Hexagonal AgCu6In from first principles

AgCu6In was derived from AuCu6In (P-6m2) by replacing Au by Ag.

Structure relaxed by r2SCAN in the program VASP. Relaxed separately: the machine-learned potential PET-OMat-S.

Computing times, on virtual CPUs of a shared AMD EPYC server
Method | k-points | One run
r2SCAN (VASP) | 8×8×9 | 4 min on 4 CPUs
PET-OMat-S | n/a | under 1 s on 1 CPU
One run is the wall time to compute the 8-atom cell from scratch, at fixed geometry with those k-points, plus any analysis of its bands, orbitals and charges, which differs between methods.

The density of states is a broadened average over interpolated bands, and can be 20% or more from the value at the Fermi level itself.

The crystal is hexagonal (P-6m2). Its primitive cell in fractional coordinates:
a, b, c = 5.366, 5.366, 4.306 Å; α, β, γ = 90°, 90°, 120°
Cu 0.5093 0.4907 0
Cu 0.9813 0.4907 0
Cu 0.5093 0.0187 0
Cu 0.8259 0.1741 0.5
Cu 0.3482 0.1741 0.5
Cu 0.8259 0.6518 0.5
In 0.3333 0.6667 0.5
Ag 0 0 0

Method | Formation energy (eV/atom) | Volume per atom (Å³) | Bulk modulus (GPa) | Density of states at E_F (states/eV per atom)
r2SCAN | 0.036 | 13.42 | n/a | 0.20
PET-OMat-S | 0.041 | 13.80 | 119 | n/a

It has no band gap in r2SCAN, and the states at the Fermi level are mainly Cu d and Cu p. With 11×11×12 k-points in place of 8×8×9, r2SCAN gives a density of states at E_F of 0.24 states/eV per atom.

At 0 K, PET-OMat-S finds no imaginary vibration in a supercell of 64 atoms. In r2SCAN it is unstable against its elements.